Relaxed structures: Mg2ZnO3

In Mg2ZnO3, every Mg atom was replaced by Ca or Cd. Each began in the structure of Mg2ZnO3, and the atoms and the lattice relaxed within its symmetry.

Mg2ZnO3 (Cc), relaxed in LDA (CP2K):
{"group": "Cc", "cell": {"a": 5.56, "b": 9.609, "c": 5.577, "beta": 109.76}, "sites": [["Mg", "4a", 0.0026, 0.2517, 0.4999], ["Mg", "4a", 0.4999, 0.4169, 0.5], ["O", "4a", 0.3768, 0.0822, 0.127], ["O", "4a", 0.3771, 0.2505, 0.6263], ["O", "4a", 0.379, 0.4154, 0.1256], ["Zn", "4a", 0.0038, 0.416, 0.0024]]}

Ca2ZnO3 (Cc), relaxed in PBEsol (our DFT code):
{"group": "Cc", "cell": {"a": 6.054, "b": 10.497, "c": 6.03, "beta": 108.57}, "sites": [["Ca", "4a", 0.0013, 0.0801, 0.9961], ["Ca", "4a", 0.003, 0.2649, 0.4994], ["O", "4a", 0.353, 0.4092, 0.1086], ["O", "4a", 0.3841, 0.2391, 0.6126], ["O", "4a", 0.3913, 0.0627, 0.1572], ["Zn", "4a", 0.0065, 0.4169, 0.0073]]}

Cd2ZnO3 (Cc), relaxed in LDA (CP2K):
{"group": "Cc", "cell": {"a": 5.908, "b": 10.371, "c": 5.858, "beta": 108.31}, "sites": [["Cd", "4a", 0.4945, 0.4154, 0.4978], ["Cd", "4a", 0.4995, 0.2428, 0.9975], ["O", "4a", 0.1068, 0.4321, 0.3498], ["O", "4a", 0.1146, 0.2657, 0.8883], ["O", "4a", 0.1494, 0.0853, 0.3881], ["Zn", "4a", 0.496, 0.0787, 0.4974]]}
